Relaxed structures from a DFT study of interstitial Ta in GaSb (F-43m)

They can include metastable forms and reference structures, such as a clean host or a free molecule. Learned potentials proposed many of the starting structures, and made any amorphous part.

A periodic cell (Ga64Sb64Ta, charge +1, net moment 2 μB), relaxed in r2SCAN+rVV10:
129
Lattice="-12.2093 0 12.2093 0 12.2093 12.2093 -12.2093 12.2093 0" pbc="T T T"
Ga -0.015 0.019 0.015
Ga -3.046 3.048 0.008
Ga -6.082 6.082 0.013
Ga -9.182 9.191 0.011
Ga -3.043 0.016 3.042
Ga -0.008 3.049 3.046
Ga -6.1 3.07 3.044
Ga -9.156 6.114 3.056
Ga -3.051 6.105 3.055
Ga -12.211 9.163 3.057
Ga -6.109 9.16 3.056
Ga -9.163 12.216 3.06
Sb -4.577 4.585 4.576
Sb -7.631 7.635 4.582
Sb -10.684 10.685 4.579
Sb -13.734 13.741 4.58
Ga -6.06 0.062 6.059
Ga -9.155 3.07 6.108
Ga -3.042 3.072 6.099
Ga -12.205 6.112 6.105
Ga -6.103 6.109 6.102
Ga -0.002 6.092 6.09
Ga -15.26 9.186 6.089
Ga -9.158 9.162 6.104
Ga -3.056 9.161 6.109
Ga -12.206 12.214 6.1
Ga -6.104 12.206 6.106
Sb -7.631 4.592 7.63
Sb -10.679 7.634 7.629
Sb -4.582 7.635 7.631
Sb -13.729 10.687 7.631
Sb -7.63 10.683 7.63
Sb -10.675 13.734 7.628
Sb -16.775 13.767 7.63
Sb -13.736 16.799 7.635
Ga -18.344 9.237 9.145
Ga -15.269 12.211 9.138
Ga -12.227 15.241 9.136
Ga -9.211 0.065 9.207
Ga -12.22 3.072 9.164
Ga -6.108 3.069 9.155
Ga -15.255 6.085 9.18
Ga -9.16 6.11 9.16
Ga -3.056 6.115 9.158
Ga -12.204 9.16 9.154
Ga -6.104 9.162 9.158
Ga -9.156 12.206 9.157
Ga -3.057 12.216 9.162
Ga -9.214 18.277 9.247
Sb -10.687 4.587 10.686
Sb -13.729 7.634 10.679
Sb -7.629 7.634 10.679
Sb -16.789 10.679 10.68
Sb -10.686 10.688 10.686
Sb -4.578 10.686 10.684
Sb -13.745 13.727 10.682
Sb -7.627 13.735 10.674
Sb -19.841 13.765 10.697
Sb -10.72 16.741 10.715
Sb -16.785 16.793 10.683
Sb -13.735 19.849 10.679
Ga -9.166 3.072 12.219
Ga -12.21 6.106 12.213
Ga -6.104 6.112 12.206
Ga -15.262 9.139 12.21
Ga -9.153 9.16 12.204
Ga -3.055 9.165 12.211
Ga -18.331 12.209 12.202
Ga -12.21 12.212 12.21
Ga -6.099 12.214 12.208
Ga -9.136 15.245 12.222
Ga -15.263 15.266 12.205
Ga -12.216 18.333 12.215
Sb -13.736 4.581 13.736
Sb -16.79 7.632 13.744
Sb -10.675 7.633 13.731
Sb -19.843 10.691 13.743
Sb -13.739 10.683 13.729
Sb -7.629 10.684 13.731
Sb -22.89 13.741 13.738
Sb -16.784 13.725 13.72
Sb -10.682 13.732 13.742
Sb -4.58 13.741 13.736
Sb -19.838 16.798 13.735
Sb -13.733 16.788 13.732
Sb -7.635 16.795 13.738
Sb -16.795 19.847 13.738
Sb -10.683 19.846 13.739
Sb -13.736 22.893 13.738
Ga -12.219 9.137 15.249
Ga -18.332 15.238 15.237
Ga -15.248 18.333 15.247
Ga -9.174 6.089 15.264
Ga -6.098 9.179 15.274
Ga -15.263 12.208 15.26
Ga -9.136 12.216 15.261
Ga -12.206 15.267 15.263
Sb -16.743 16.732 16.736
Sb -13.74 7.634 16.794
Sb -16.785 10.685 16.785
Sb -10.699 10.692 16.768
Sb -19.839 13.736 16.796
Sb -13.727 13.729 16.783
Sb -7.631 13.766 16.776
Sb -22.903 16.784 16.782
Sb -10.683 16.793 16.785
Sb -19.83 19.818 16.787
Sb -13.735 19.845 16.793
Sb -16.778 22.914 16.778
Ga -18.214 18.265 18.244
Ga -9.148 9.282 18.322
Ga -12.209 12.214 18.33
Ga -15.243 15.243 18.33
Ga -21.379 15.274 18.302
Sb -13.739 10.687 19.843
Sb -16.796 13.738 19.841
Sb -10.699 13.767 19.839
Sb -19.837 16.815 19.827
Sb -13.735 16.798 19.837
Sb -22.9 19.829 19.844
Sb -16.747 19.815 19.818
Ta -19.845 19.89 19.849
Sb -19.852 23.075 19.836
Ga -12.203 9.182 21.379
Ga -18.307 15.28 21.375
Sb -13.737 13.742 22.89
Sb -16.78 16.781 22.902
Sb -22.908 22.917 22.908
Sb -19.863 19.821 22.953

A periodic cell (Ga64Sb64Ta, charge -1), relaxed in r2SCAN+rVV10:
129
Lattice="-12.2093 0 12.2093 0 12.2093 12.2093 -12.2093 12.2093 0" pbc="T T T"
Ga -12.201 9.161 3.048
Ga -6.099 3.05 3.055
Ga -0.02 3.091 3.078
Ga -9.156 6.103 3.052
Ga -3.134 6.166 3.131
Sb -10.638 10.69 4.534
Sb -13.661 13.672 4.508
Sb -4.601 4.572 4.617
Sb -7.612 7.623 4.568
Ga -15.158 15.245 6.005
Ga -9.145 3.037 6.111
Ga -12.2 6.091 6.113
Ga -6.132 6.095 6.145
Ga -9.141 9.143 6.097
Ga -3.082 9.195 6.136
Ga -12.165 12.168 6.098
Ga -9.171 15.265 6.093
Ga -0.079 6.166 6.189
Sb -16.66 13.695 7.502
Sb -10.634 7.575 7.643
Sb -4.593 7.637 7.648
Sb -13.7 10.638 7.617
Sb -7.634 10.688 7.628
Sb -10.68 13.732 7.626
Sb -7.647 4.563 7.667
Sb -13.771 16.781 7.657
Ga -18.157 15.246 9.001
Ga -12.156 9.123 9.143
Ga -15.228 12.171 9.136
Ga -9.157 18.308 9.15
Ga -3.091 6.094 9.186
Ga -6.111 9.173 9.17
Ga -9.165 12.208 9.159
Ga -12.21 15.256 9.152
Ga -12.129 3.082 9.264
Ga -9.186 6.027 9.272
Sb -19.373 13.261 10.215
Sb -13.658 7.536 10.643
Sb -7.629 7.63 10.684
Sb -16.658 10.543 10.661
Sb -10.673 10.673 10.687
Sb -4.571 10.689 10.691
Sb -13.732 13.721 10.675
Sb -7.625 13.729 10.679
Sb -16.822 16.77 10.701
Sb -10.683 16.783 10.683
Sb -13.725 19.832 10.668
Sb -10.422 4.311 10.887
Ga -20.837 14.732 11.683
Ga -15.246 3.056 12.223
Ga -6.218 6.026 12.239
Ga -18.306 6.101 12.21
Ga -15.153 9.042 12.207
Ga -9.162 9.133 12.215
Ga -21.351 9.158 12.198
Ga -18.159 12.05 12.203
Ga -12.21 12.197 12.209
Ga -6.105 12.209 12.218
Ga -24.338 12.314 12.248
Ga -15.266 15.244 12.199
Ga -9.152 15.253 12.206
Ga -12.209 18.311 12.212
Ga -15.248 21.354 12.201
Ga -12.241 6.103 12.288
Sb -22.618 13.937 13.469
Sb -20.041 16.516 13.478
Sb -16.804 7.652 13.739
Sb -19.857 10.711 13.724
Sb -13.759 10.691 13.735
Sb -7.635 10.674 13.726
Sb -16.817 13.745 13.723
Sb -10.683 13.73 13.734
Sb -4.573 13.734 13.733
Sb -13.737 16.773 13.726
Sb -7.628 16.784 13.734
Sb -16.801 19.786 13.687
Sb -10.674 19.842 13.727
Sb -13.686 22.903 13.697
Sb -13.879 4.632 13.825
Ta -10.749 4.623 13.805
Sb -10.746 7.754 13.8
Ga -6.093 9.123 15.208
Ga -18.333 9.191 15.247
Ga -15.293 12.224 15.246
Ga -21.399 12.312 15.188
Ga -18.414 15.292 15.188
Ga -15.254 24.381 15.22
Ga -9.23 6.102 15.293
Ga -12.267 9.223 15.324
Ga -9.158 12.198 15.261
Ga -12.209 15.256 15.262
Ga -15.271 18.3 15.251
Sb -16.794 16.738 16.742
Sb -19.8 19.746 16.713
Sb -13.774 7.67 16.828
Sb -16.807 10.703 16.791
Sb -10.679 10.693 16.816
Sb -13.726 13.709 16.779
Sb -7.624 13.723 16.784
Sb -19.855 13.75 16.777
Sb -10.672 16.774 16.79
Sb -13.719 19.815 16.771
Sb -16.773 22.847 16.752
Sb -22.979 16.843 16.934
Ga -21.363 21.251 18.212
Ga -18.334 12.234 18.311
Ga -12.194 12.226 18.347
Ga -15.245 15.242 18.303
Ga -18.291 18.253 18.299
Ga -15.245 21.334 18.299
Ga -18.294 24.381 18.277
Sb -19.816 22.753 19.714
Sb -16.786 13.736 19.839
Sb -19.844 16.772 19.838
Sb -16.764 19.791 19.82
Sb -13.736 10.704 19.862
Sb -10.67 13.747 19.871
Sb -13.684 16.736 19.851
Sb -22.897 19.861 19.862
Ga -21.36 24.259 21.211
Ga -15.243 18.253 21.345
Ga -18.288 21.323 21.343
Ga -15.257 12.235 21.387
Ga -18.312 15.263 21.367
Ga -24.404 21.401 21.391
Sb -13.722 13.747 22.91
Sb -16.784 16.773 22.899
Sb -19.833 19.829 22.885
Sb -22.878 22.921 22.913

A periodic cell (Ga64Sb64Ta, net moment 1 μB), relaxed in r2SCAN+rVV10:
129
Lattice="-12.2093 0 12.2093 0 12.2093 12.2093 -12.2093 12.2093 0" pbc="T T T"
Ga -0.007 0.002 0.006
Ga -6.073 6.066 0.02
Ga -9.196 9.184 0.04
Ga -3.045 0 3.043
Ga -0.003 3.038 3.041
Ga -6.1 9.144 3.044
Ga -9.149 6.098 3.051
Ga -3.047 6.093 3.05
Sb -4.57 4.567 4.573
Sb -7.622 7.622 4.575
Sb -10.669 10.665 4.566
Sb -13.73 13.728 4.577
Ga -6.069 0.013 6.073
Ga -6.095 6.094 6.097
Ga -0.016 6.063 6.074
Ga -9.148 9.145 6.101
Ga -3.042 9.143 6.1
Ga -12.196 12.191 6.086
Ga -15.255 15.256 6.102
Sb -7.62 4.567 7.621
Sb -10.672 7.611 7.62
Sb -4.573 7.622 7.623
Sb -13.723 10.649 7.604
Sb -7.619 10.673 7.621
Sb -16.775 13.731 7.622
Sb -10.66 13.722 7.607
Sb -13.736 16.777 7.626
Ga -9.148 6.087 9.149
Ga -12.2 9.135 9.145
Ga -6.099 9.145 9.149
Ga -15.242 12.185 9.118
Ga -9.145 12.198 9.146
Ga -12.197 15.241 9.123
Ga -9.188 0.025 9.188
Ga -3.049 6.099 9.151
Ga -0.035 9.183 9.193
Ga -18.311 15.246 9.151
Ga -9.199 18.389 9.201
Sb -16.756 10.631 10.64
Sb -10.638 16.758 10.642
Sb -10.671 4.555 10.672
Sb -13.723 7.598 10.661
Sb -7.619 7.612 10.672
Sb -10.667 10.661 10.668
Sb -4.563 10.664 10.671
Sb -19.832 13.728 10.69
Sb -13.713 13.706 10.659
Sb -7.606 13.72 10.662
Sb -16.78 16.773 10.674
Sb -13.74 19.826 10.692
Ga -12.196 6.077 12.197
Ga -15.242 9.112 12.2
Ga -9.144 9.135 12.201
Ga -18.303 12.154 12.164
Ga -12.192 12.183 12.197
Ga -6.084 12.19 12.196
Ga -15.244 15.234 12.179
Ga -9.119 15.24 12.2
Ga -21.355 15.255 12.215
Ga -3.046 15.25 12.209
Ga -18.307 18.297 12.204
Ga -12.165 18.299 12.167
Ga -15.268 21.349 12.219
Sb -13.732 4.57 13.73
Sb -16.777 7.614 13.739
Sb -10.659 7.597 13.726
Sb -7.602 10.649 13.723
Sb -19.835 10.684 13.741
Sb -13.717 10.651 13.722
Sb -22.886 13.729 13.734
Sb -16.762 13.675 13.685
Sb -10.655 13.706 13.718
Sb -4.577 13.729 13.73
Sb -19.832 16.78 13.738
Sb -13.682 16.751 13.685
Sb -7.623 16.776 13.739
Sb -16.788 19.82 13.74
Sb -10.694 19.826 13.745
Sb -13.735 22.881 13.736
Ga -12.193 9.112 15.248
Ga -15.243 12.175 15.249
Ga -9.115 12.184 15.245
Ga -18.309 15.189 15.199
Ga -12.177 15.234 15.247
Ga -15.197 18.294 15.199
Ga -21.355 12.211 15.266
Ga -6.1 15.255 15.259
Ga -21.355 18.295 15.286
Ga -18.306 21.341 15.29
Ga -12.221 21.351 15.271
Sb -16.654 16.643 16.655
Sb -13.735 7.613 16.778
Sb -10.634 10.63 16.761
Sb -16.779 10.666 16.781
Sb -19.833 13.732 16.791
Sb -13.678 13.673 16.767
Sb -7.619 13.731 16.778
Sb -22.895 16.766 16.777
Sb -10.673 16.773 16.782
Sb -19.765 19.75 16.823
Sb -13.741 19.821 16.791
Sb -16.775 22.887 16.775
Ga -18.15 18.136 18.147
Ga -18.303 12.2 18.305
Ga -12.159 12.151 18.309
Ga -15.196 15.188 18.311
Ga -9.149 15.247 18.312
Ga -21.349 15.284 18.309
Ga -12.204 18.296 18.308
Ga -15.292 21.341 18.309
Ga -21.391 21.39 18.385
Sb -13.74 10.683 19.836
Sb -16.788 13.732 19.835
Sb -10.691 13.732 19.834
Sb -19.758 16.822 19.762
Sb -13.738 16.78 19.834
Sb -16.827 19.746 19.764
Sb -23.022 19.846 19.838
Sb -19.841 23.012 19.845
Ta -19.856 19.84 19.866
Ga -15.263 12.21 21.357
Ga -18.308 15.281 21.351
Ga -12.215 15.256 21.357
Ga -15.285 18.299 21.353
Ga -18.384 21.393 21.404
Sb -13.736 13.73 22.887
Sb -16.78 16.772 22.892
Sb -22.902 22.896 22.903
Sb -19.84 19.846 23.028

A periodic cell (Ga64Sb64Ta, charge +2, net moment 3 μB), relaxed in r2SCAN+rVV10:
129
Lattice="-12.2093 0 12.2093 0 12.2093 12.2093 -12.2093 12.2093 0" pbc="T T T"
Ga -0.012 0.013 0.012
Ga -3.035 3.037 0.014
Ga -6.071 6.072 0.014
Ga -9.184 9.186 0.013
Ga -3.035 0.014 3.036
Ga -0.012 3.037 3.037
Ga -6.095 3.054 3.053
Ga -9.152 6.108 3.062
Ga -3.053 6.096 3.054
Ga -12.207 9.166 3.054
Ga -6.107 9.154 3.062
Ga -9.166 12.207 3.054
Sb -4.578 4.579 4.579
Sb -7.629 7.63 4.584
Sb -10.681 10.682 4.58
Sb -13.734 13.736 4.579
Ga -6.071 0.017 6.072
Ga -9.152 3.064 6.108
Ga -3.052 3.054 6.096
Ga -12.2 6.108 6.108
Ga -6.103 6.104 6.103
Ga -0.013 6.073 6.072
Ga -15.247 9.187 6.073
Ga -9.156 9.157 6.104
Ga -3.062 9.154 6.108
Ga -12.208 12.209 6.097
Ga -6.107 12.201 6.107
Ga -9.184 15.248 6.073
Sb -7.629 4.585 7.63
Sb -10.675 7.63 7.63
Sb -4.583 7.63 7.63
Sb -13.726 10.679 7.631
Sb -7.629 10.677 7.63
Sb -16.789 13.744 7.632
Sb -10.678 13.727 7.631
Sb -13.742 16.79 7.632
Ga -15.245 12.223 9.133
Ga -12.221 15.246 9.133
Ga -9.186 0.016 9.186
Ga -12.207 3.054 9.166
Ga -6.107 3.064 9.153
Ga -15.245 6.074 9.186
Ga -9.156 6.104 9.157
Ga -3.061 6.109 9.153
Ga -18.251 9.223 9.22
Ga -12.198 9.154 9.153
Ga -6.103 9.158 9.156
Ga -0.012 9.187 9.185
Ga -9.152 12.2 9.153
Ga -3.053 12.207 9.167
Ga -6.072 15.248 9.186
Ga -9.22 18.253 9.22
Sb -10.681 4.58 10.682
Sb -13.726 7.632 10.679
Sb -7.629 7.63 10.676
Sb -16.744 10.724 10.724
Sb -10.682 10.684 10.683
Sb -4.579 10.682 10.682
Sb -19.837 13.744 10.68
Sb -13.734 13.735 10.686
Sb -7.63 13.727 10.679
Sb -10.722 16.746 10.724
Sb -16.787 16.789 10.682
Sb -13.741 19.838 10.679
Ga -9.165 3.054 12.207
Ga -12.208 6.097 12.208
Ga -6.107 6.108 12.2
Ga -15.245 9.133 12.223
Ga -9.152 9.154 12.198
Ga -3.053 9.166 12.207
Ga -18.336 12.223 12.222
Ga -12.206 12.207 12.206
Ga -6.096 12.209 12.208
Ga -9.132 15.246 12.222
Ga -15.265 15.266 12.205
Ga -12.221 18.337 12.222
Sb -13.734 4.579 13.735
Sb -16.789 7.633 13.743
Sb -10.679 7.632 13.726
Sb -19.837 10.68 13.743
Sb -13.734 10.686 13.735
Sb -7.631 10.679 13.726
Sb -22.888 13.735 13.734
Sb -16.782 13.734 13.734
Sb -10.685 13.735 13.735
Sb -4.579 13.735 13.735
Sb -19.837 16.789 13.727
Sb -13.733 16.782 13.733
Sb -7.631 16.79 13.742
Sb -16.788 19.837 13.726
Sb -10.679 19.838 13.742
Sb -13.733 22.889 13.733
Ga -9.185 6.074 15.246
Ga -12.221 9.133 15.246
Ga -6.072 9.187 15.246
Ga -9.131 12.223 15.245
Ga -18.335 15.246 15.246
Ga -15.245 18.335 15.245
Ga -15.265 12.206 15.265
Ga -12.204 15.266 15.265
Sb -10.722 10.725 16.745
Sb -16.745 16.746 16.746
Sb -13.743 7.633 16.789
Sb -16.787 10.683 16.787
Sb -19.837 13.727 16.789
Sb -13.733 13.734 16.783
Sb -7.632 13.744 16.789
Sb -22.905 16.771 16.771
Sb -10.682 16.788 16.787
Sb -19.84 19.84 16.751
Sb -13.726 19.837 16.789
Sb -16.769 22.909 16.769
Ga -9.217 9.223 18.251
Ga -12.221 12.223 18.337
Ga -15.245 15.245 18.337
Ga -18.249 18.253 18.251
Sb -13.742 10.681 19.838
Sb -16.788 13.726 19.838
Sb -10.679 13.744 19.837
Sb -19.839 16.754 19.84
Sb -13.726 16.789 19.837
Sb -22.927 19.839 19.837
Ta -19.839 19.841 19.84
Sb -16.751 19.841 19.842
Sb -19.837 22.932 19.838
Sb -13.733 13.734 22.889
Sb -16.769 16.771 22.907
Sb -19.836 19.838 22.928
Sb -22.905 22.907 22.906

A periodic cell (Ga27Sb27Ta, net moment 1 μB), relaxed in r2SCAN+rVV10:
55
Lattice="9.157 0 -9.157 0 9.157 -9.157 9.157 9.157 0" pbc="T T T"
Sb 10.689 10.678 -16.859
Sb 16.837 16.68 -16.859
Sb 13.717 13.743 -16.839
Ga 15.403 18.287 -15.391
Sb 10.689 7.66 -13.798
Sb 7.695 10.711 -13.847
Sb 13.75 10.702 -13.791
Sb 10.699 13.743 -13.813
Sb 16.796 13.734 -13.764
Sb 13.738 16.85 -13.785
Ga 6.122 6.146 -12.264
Ga 9.168 9.18 -12.275
Ga 12.226 12.231 -12.266
Ga 9.163 3.08 -12.192
Ga 12.196 6.17 -12.234
Ga 12.122 18.277 -12.146
Sb 7.59 13.698 -10.779
Sb 10.682 4.639 -10.722
Sb 7.641 7.675 -10.749
Sb 13.746 7.672 -10.725
Sb 4.518 10.694 -10.705
Sb 10.705 10.7 -10.744
Sb 16.817 10.678 -10.71
Sb 13.776 13.739 -10.741
Sb 10.66 16.676 -10.695
Ga 6.184 3.088 -9.209
Ga 12.166 3.076 -9.215
Ga 9.177 6.176 -9.204
Ga 6.106 9.178 -9.23
Ga 12.242 9.204 -9.186
Ga 9.143 12.196 -9.231
Ga 12.261 15.213 -9.172
Ga 9.171 18.279 -9.198
Sb 7.668 4.639 -7.693
Sb 4.591 7.659 -7.699
Sb 10.702 7.69 -7.674
Sb 7.629 10.693 -7.679
Sb 13.871 10.684 -7.713
Sb 10.706 13.678 -7.675
Ga 9.182 3.074 -6.218
Ga 12.211 6.148 -6.161
Ga 6.142 6.159 -6.184
Ga 3.071 9.175 -6.163
Ga 6.113 12.231 -6.161
Ga 9.171 9.184 -6.144
Ga 12.212 12.219 -6.13
Ga 9.211 15.209 -6.117
Ta 4.569 1.598 -4.66
Sb 4.552 4.742 -4.665
Sb 7.644 7.66 -4.629
Sb 10.64 10.673 -4.522
Ga 6.055 3.1 -3.18
Ga 9.131 6.067 -3.141
Ga 6.121 9.181 -3.099
Ga 6.075 6.076 -0.082

A periodic cell (Ga64Sb64Ta, net moment 1 μB), relaxed in r2SCAN+rVV10 with forces of up to 0.11 eV/Å left:
129
Lattice="-12.2093 0 12.2093 0 12.2093 12.2093 -12.2093 12.2093 0" pbc="T T T"
Ga -3.049 3.043 0.008
Ga -9.143 9.114 0.033
Ga -0.002 3.045 3.048
Ga -6.054 3.068 3.049
Ga -9.136 6.063 3.075
Ga -9.159 12.206 3.052
Sb -4.557 4.608 4.566
Sb -7.63 7.634 4.57
Sb -10.684 10.68 4.58
Sb -13.728 13.73 4.566
Ga -18.212 12.189 6.028
Ga -9.148 3.051 6.128
Ga -3.034 3.067 6.056
Ga -12.188 6.063 6.131
Ga -6.072 6.134 6.078
Ga -15.23 9.113 6.121
Ga -9.156 9.149 6.104
Ga -12.21 12.206 6.106
Ga -6.106 12.207 6.105
Ga -9.157 15.261 6.105
Ta -7.64 1.574 7.623
Sb -7.65 4.716 7.613
Sb -10.691 7.637 7.633
Sb -4.571 7.64 7.63
Sb -13.736 10.682 7.632
Sb -7.632 10.681 7.63
Sb -16.726 13.733 7.574
Sb -10.683 13.736 7.63
Sb -13.732 16.782 7.619
Ga -6.136 3.08 9.121
Ga -3.075 6.07 9.136
Ga -0.031 9.12 9.143
Ga -12.219 3.065 9.21
Ga -15.267 6.1 9.166
Ga -9.184 6.138 9.19
Ga -18.313 9.186 9.158
Ga -12.211 9.163 9.155
Ga -6.104 9.156 9.158
Ga -15.267 12.199 9.156
Ga -9.156 12.207 9.157
Ga -3.052 12.208 9.162
Ga -12.21 15.258 9.154
Ga -6.106 15.26 9.158
Ga -9.156 18.316 9.158
Sb -10.696 4.607 10.7
Sb -13.739 7.639 10.679
Sb -7.633 7.644 10.694
Sb -16.785 10.69 10.687
Sb -10.682 10.685 10.683
Sb -4.578 10.683 10.687
Sb -19.905 13.723 10.736
Sb -13.735 13.729 10.677
Sb -7.63 13.735 10.684
Sb -16.818 16.746 10.66
Sb -10.68 16.786 10.681
Sb -13.76 19.805 10.679
Ga -9.205 3.065 12.22
Ga -18.308 6.1 12.206
Ga -12.219 6.128 12.225
Ga -6.128 6.076 12.193
Ga -15.26 9.159 12.211
Ga -9.154 9.167 12.216
Ga -18.316 12.201 12.203
Ga -12.206 12.206 12.207
Ga -6.105 12.208 12.213
Ga -15.271 15.24 12.201
Ga -9.152 15.258 12.211
Ga -12.211 18.3 12.21
Ga -15.271 21.346 12.205
Ga -12.217 24.404 12.219
Sb -13.734 4.583 13.736
Sb -16.792 7.638 13.732
Sb -10.68 7.646 13.745
Sb -19.841 10.684 13.735
Sb -13.737 10.691 13.735
Sb -7.631 10.686 13.739
Sb -22.903 13.73 13.74
Sb -16.795 13.729 13.736
Sb -10.677 13.73 13.735
Sb -4.568 13.731 13.735
Sb -19.855 16.781 13.739
Sb -13.742 16.772 13.73
Sb -7.615 16.776 13.736
Sb -16.796 19.81 13.719
Sb -13.738 22.863 13.741
Sb -10.678 19.801 13.763
Ga -15.244 6.128 15.25
Ga -6.12 9.125 15.242
Ga -9.164 6.104 15.267
Ga -18.318 9.161 15.258
Ga -12.209 9.171 15.266
Ga -15.269 12.203 15.265
Ga -9.149 12.208 15.271
Ga -12.217 15.237 15.257
Ga -18.317 15.258 15.26
Ga -15.261 18.3 15.26
Ga -12.203 21.342 15.273
Ga -15.259 24.406 15.261
Sb -7.553 13.711 16.737
Sb -13.728 7.645 16.794
Sb -16.791 10.682 16.789
Sb -10.683 10.7 16.789
Sb -19.842 13.736 16.788
Sb -13.741 13.728 16.794
Sb -10.667 16.736 16.807
Sb -22.896 16.783 16.785
Sb -16.79 16.787 16.791
Sb -19.851 19.843 16.797
Sb -13.71 19.798 16.797
Sb -16.756 22.817 16.77
Ga -12.205 6.103 18.31
Ga -15.259 9.165 18.319
Ga -9.165 9.184 18.312
Ga -12.207 12.203 18.318
Ga -15.263 15.257 18.318
Ga -18.315 18.316 18.315
Sb -13.737 10.687 19.84
Sb -16.789 13.734 19.843
Sb -19.84 16.793 19.841
Sb -22.887 19.842 19.833
Sb -19.848 22.944 19.841
Sb -10.743 13.708 19.917
Sb -13.739 16.776 19.858
Sb -16.794 19.84 19.852
Ga -21.458 24.389 21.469
Sb -13.74 13.731 22.91
Sb -16.785 16.78 22.899
Sb -19.83 19.841 22.887
Sb -22.925 22.811 22.93

A periodic cell (Ga27Sb27Ta, charge +3, net moment 2 μB), relaxed in HSE06:
55
Lattice="9.157 0 -9.157 0 9.157 -9.157 9.157 9.157 0" pbc="T T T"
Ga 18.301 18.304 -18.303
Sb 10.657 10.683 -16.793
Sb 13.735 13.726 -16.806
Sb 16.78 16.805 -16.78
Ga 9.161 6.147 -15.286
Ga 12.17 9.174 -15.278
Sb 10.687 7.636 -13.722
Sb 7.61 10.718 -13.72
Sb 13.722 10.728 -13.727
Sb 10.647 13.734 -13.718
Ta 13.722 13.659 -13.728
Sb 16.805 13.733 -13.734
Sb 13.726 16.857 -13.723
Ga 9.124 9.152 -12.26
Ga 9.158 3.029 -12.161
Ga 12.205 6.109 -12.206
Ga 6.126 6.191 -12.167
Ga 15.278 9.174 -12.173
Ga 12.066 12.19 -12.066
Sb 10.681 4.597 -10.685
Sb 13.724 7.634 -10.689
Sb 4.572 10.718 -10.683
Sb 16.79 10.683 -10.66
Sb 7.614 13.741 -10.678
Sb 10.668 16.806 -10.669
Sb 7.656 7.664 -10.635
Sb 10.614 10.593 -10.613
Sb 13.714 13.73 -10.645
Ga 12.158 3.03 -9.161
Ga 15.287 6.146 -9.159
Ga 6.03 9.151 -9.168
Ga 6.133 3.029 -9.132
Ga 3.005 6.144 -9.134
Ga 9.145 6.061 -9.146
Ga 12.264 9.15 -9.124
Ga 9.149 12.261 -9.146
Sb 10.639 7.659 -7.659
Sb 7.681 10.595 -7.683
Sb 7.608 4.596 -7.607
Sb 4.566 7.634 -7.606
Sb 13.721 10.716 -7.608
Sb 10.679 13.74 -7.612
Ga 6.231 12.188 -6.222
Ga 6.133 0.036 -6.129
Ga 9.136 3.03 -6.132
Ga 3.054 3.08 -6.082
Ga 6.086 6.109 -6.085
Ga 12.172 6.197 -6.126
Ga 9.171 9.15 -6.034
Sb 4.567 4.601 -4.567
Sb 7.606 7.635 -4.57
Sb 10.681 10.716 -4.574
Ga 6.084 3.083 -3.051
Ga 3.004 0.038 -3.005
Ga 9.134 6.147 -3.005

A periodic cell (Ga27Sb27Ta, charge +2, net moment 3 μB), relaxed in HSE06:
55
Lattice="9.157 0 -9.157 0 9.157 -9.157 9.157 9.157 0" pbc="T T T"
Sb 10.665 10.684 -16.786
Sb 13.729 13.746 -16.798
Sb 16.781 16.806 -16.782
Ga 9.15 6.136 -15.279
Ga 12.17 9.155 -15.277
Sb 10.678 7.63 -13.726
Sb 7.613 10.707 -13.725
Sb 13.724 10.664 -13.724
Sb 10.66 13.749 -13.722
Ta 13.725 13.741 -13.727
Sb 16.794 13.749 -13.726
Sb 13.724 16.828 -13.724
Ga 9.15 3.035 -12.175
Ga 12.204 6.107 -12.205
Ga 9.145 9.164 -12.245
Ga 15.279 9.155 -12.17
Ga 6.156 6.192 -12.134
Ga 12.13 12.149 -12.125
Sb 10.68 4.589 -10.683
Sb 13.726 7.629 -10.681
Sb 4.57 10.707 -10.68
Sb 16.785 10.684 -10.665
Sb 7.615 13.747 -10.678
Sb 13.722 13.747 -10.653
Sb 10.67 16.806 -10.67
Sb 7.667 7.686 -10.626
Sb 10.632 10.645 -10.633
Ga 12.174 3.036 -9.151
Ga 15.28 6.137 -9.152
Ga 9.148 0 -9.147
Ga 6.118 3.034 -9.142
Ga 3.012 6.135 -9.14
Ga 9.145 6.062 -9.146
Ga 6.046 9.164 -9.146
Ga 12.245 9.163 -9.146
Ga 9.146 12.254 -9.147
Sb 10.626 7.683 -7.669
Sb 7.66 10.646 -7.662
Sb 7.61 4.586 -7.609
Sb 4.564 7.63 -7.612
Sb 13.722 10.705 -7.612
Sb 10.675 13.746 -7.614
Ga 12.14 6.196 -6.16
Ga 6.169 12.15 -6.162
Ga 6.12 0.021 -6.119
Ga 9.148 3.037 -6.116
Ga 3.048 3.072 -6.088
Ga 6.088 6.107 -6.087
Ga 9.147 9.162 -6.049
Sb 4.568 4.591 -4.568
Sb 7.613 7.63 -4.565
Sb 10.677 10.706 -4.572
Ga 3.017 0.023 -3.018
Ga 6.089 3.072 -3.048
Ga 9.144 6.136 -3.013
